Relaxed structures: NbOF2

In NbOF2, every Nb atom was replaced by Ti, Cr or Ta. Each began in the structure of NbOF2, and the atoms and the lattice relaxed within its symmetry.

NbOF2 (P4/mmm), relaxed in AM05 (Quantum ESPRESSO):
{"group": "P4/mmm", "cell": {"a": 4.072, "c": 3.846}, "sites": [["F", "2e", 0, 0.5, 0.5], ["Nb", "1d", 0.5, 0.5, 0.5], ["O", "1c", 0.5, 0.5, 0]]}

NbOF2 (P4/mmm), relaxed in MS0 (VASP):
{"group": "P4/mmm", "cell": {"a": 4.081, "c": 3.838}, "sites": [["F", "2e", 0, 0.5, 0.5], ["Nb", "1d", 0.5, 0.5, 0.5], ["O", "1c", 0.5, 0.5, 0]]}

NbOF2 (P4/mmm), relaxed in LDA (SIESTA):
{"group": "P4/mmm", "cell": {"a": 4.03, "c": 3.828}, "sites": [["F", "2e", 0, 0.5, 0.5], ["Nb", "1d", 0.5, 0.5, 0.5], ["O", "1c", 0.5, 0.5, 0]]}

TiOF2 (P4/mmm), unstable to distortion according to a learned potential, relaxed in r2SCAN (VASP):
{"group": "P4/mmm", "cell": {"a": 3.911, "c": 3.668}, "sites": [["F", "2e", 0, 0.5, 0.5], ["O", "1c", 0.5, 0.5, 0], ["Ti", "1d", 0.5, 0.5, 0.5]]}

TiOF2 (P4/mmm), unstable to distortion according to a learned potential, relaxed in PBEsol (VASP):
{"group": "P4/mmm", "cell": {"a": 3.902, "c": 3.666}, "sites": [["F", "2e", 0, 0.5, 0.5], ["O", "1c", 0.5, 0.5, 0], ["Ti", "1d", 0.5, 0.5, 0.5]]}

TiOF2 (P4/mmm), unstable to distortion according to a learned potential, relaxed in AM05 (Quantum ESPRESSO):
{"group": "P4/mmm", "cell": {"a": 3.91, "c": 3.669}, "sites": [["F", "2e", 0, 0.5, 0.5], ["O", "1c", 0.5, 0.5, 0], ["Ti", "1d", 0.5, 0.5, 0.5]]}

TiOF2 (P4/mmm), unstable to distortion according to a learned potential, relaxed in MS0 (VASP):
{"group": "P4/mmm", "cell": {"a": 3.915, "c": 3.68}, "sites": [["F", "2e", 0, 0.5, 0.5], ["O", "1c", 0.5, 0.5, 0], ["Ti", "1d", 0.5, 0.5, 0.5]]}

CrOF2 (P4/mmm), spin-polarized, not the ground state, unstable to distortion according to a learned potential, relaxed in r2SCAN (VASP):
{"group": "P4/mmm", "cell": {"a": 3.819, "c": 3.545}, "sites": [["Cr", "1d", 0.5, 0.5, 0.5], ["F", "2e", 0, 0.5, 0.5], ["O", "1c", 0.5, 0.5, 0]]}

CrOF2 (P4/mmm), spin-polarized, not the ground state, unstable to distortion according to a learned potential, relaxed in PBEsol (VASP):
{"group": "P4/mmm", "cell": {"a": 3.813, "c": 3.506}, "sites": [["Cr", "1d", 0.5, 0.5, 0.5], ["F", "2e", 0, 0.5, 0.5], ["O", "1c", 0.5, 0.5, 0]]}

CrOF2 (P4/mmm), spin-polarized, not the ground state, unstable to distortion according to a learned potential, relaxed in AM05 (Quantum ESPRESSO):
{"group": "P4/mmm", "cell": {"a": 3.824, "c": 3.51}, "sites": [["Cr", "1d", 0.5, 0.5, 0.5], ["F", "2e", 0, 0.5, 0.5], ["O", "1c", 0.5, 0.5, 0]]}

CrOF2 (P4/mmm), spin-polarized, not the ground state, unstable to distortion according to a learned potential, relaxed in MS0 (VASP):
{"group": "P4/mmm", "cell": {"a": 3.825, "c": 3.55}, "sites": [["Cr", "1d", 0.5, 0.5, 0.5], ["F", "2e", 0, 0.5, 0.5], ["O", "1c", 0.5, 0.5, 0]]}

CrOF2 (P4/mmm), spin-polarized, not the ground state, unstable to distortion according to a learned potential, relaxed in LDA (SIESTA):
{"group": "P4/mmm", "cell": {"a": 3.763, "c": 3.478}, "sites": [["Cr", "1d", 0.5, 0.5, 0.5], ["F", "2e", 0, 0.5, 0.5], ["O", "1c", 0.5, 0.5, 0]]}

TaOF2 (P4/mmm), relaxed in r2SCAN (VASP):
{"group": "P4/mmm", "cell": {"a": 4.074, "c": 3.857}, "sites": [["F", "2e", 0, 0.5, 0.5], ["O", "1c", 0.5, 0.5, 0], ["Ta", "1d", 0.5, 0.5, 0.5]]}

TaOF2 (P4/mmm), relaxed in PBEsol (VASP):
{"group": "P4/mmm", "cell": {"a": 4.059, "c": 3.858}, "sites": [["F", "2e", 0, 0.5, 0.5], ["O", "1c", 0.5, 0.5, 0], ["Ta", "1d", 0.5, 0.5, 0.5]]}

TaOF2 (P4/mmm), relaxed in AM05 (Quantum ESPRESSO):
{"group": "P4/mmm", "cell": {"a": 4.067, "c": 3.861}, "sites": [["F", "2e", 0, 0.5, 0.5], ["O", "1c", 0.5, 0.5, 0], ["Ta", "1d", 0.5, 0.5, 0.5]]}

TaOF2 (P4/mmm), relaxed in MS0 (VASP):
{"group": "P4/mmm", "cell": {"a": 4.066, "c": 3.847}, "sites": [["F", "2e", 0, 0.5, 0.5], ["O", "1c", 0.5, 0.5, 0], ["Ta", "1d", 0.5, 0.5, 0.5]]}

TaOF2 (P4/mmm), relaxed in LDA (SIESTA):
{"group": "P4/mmm", "cell": {"a": 4.01, "c": 3.826}, "sites": [["F", "2e", 0, 0.5, 0.5], ["O", "1c", 0.5, 0.5, 0], ["Ta", "1d", 0.5, 0.5, 0.5]]}

TiOF2 (Cmmm), held on the lattice of NbOF2, relaxed in r2SCAN (VASP):
{"group": "Cmmm", "cell": {"a": 5.772, "b": 5.772, "c": 3.844}, "sites": [["F", "4f", 0.25, 0.25, 0.5], ["O", "2a", 0, 0, 0], ["Ti", "2d", 0, 0, 0.5]]}

TiOF2 (Cmmm), held on the lattice of NbOF2, relaxed in PBEsol (VASP):
{"group": "Cmmm", "cell": {"a": 5.743, "b": 5.743, "c": 3.838}, "sites": [["F", "4f", 0.25, 0.25, 0.5], ["O", "2a", 0, 0, 0], ["Ti", "2d", 0, 0, 0.5]]}

TiOF2 (Cmmm), held on the lattice of NbOF2, relaxed in AM05 (Quantum ESPRESSO):
{"group": "Cmmm", "cell": {"a": 5.759, "b": 5.759, "c": 3.845}, "sites": [["F", "4f", 0.25, 0.25, 0.5], ["O", "2a", 0, 0, 0], ["Ti", "2d", 0, 0, 0.5]]}

TiOF2 (Cmmm), held on the lattice of NbOF2, relaxed in MS0 (VASP):
{"group": "Cmmm", "cell": {"a": 5.771, "b": 5.771, "c": 3.838}, "sites": [["F", "4f", 0.25, 0.25, 0.5], ["O", "2a", 0, 0, 0], ["Ti", "2d", 0, 0, 0.5]]}

TiOF2 (started in Cmmm), held on the lattice of NbOF2, relaxed in LDA (SIESTA):
{"group": "P4/mmm", "cell": {"a": 4.031, "c": 3.828}, "sites": [["F", "2e", 0, 0.5, 0.5], ["O", "1c", 0.5, 0.5, 0], ["Ti", "1d", 0.5, 0.5, 0.5]]}
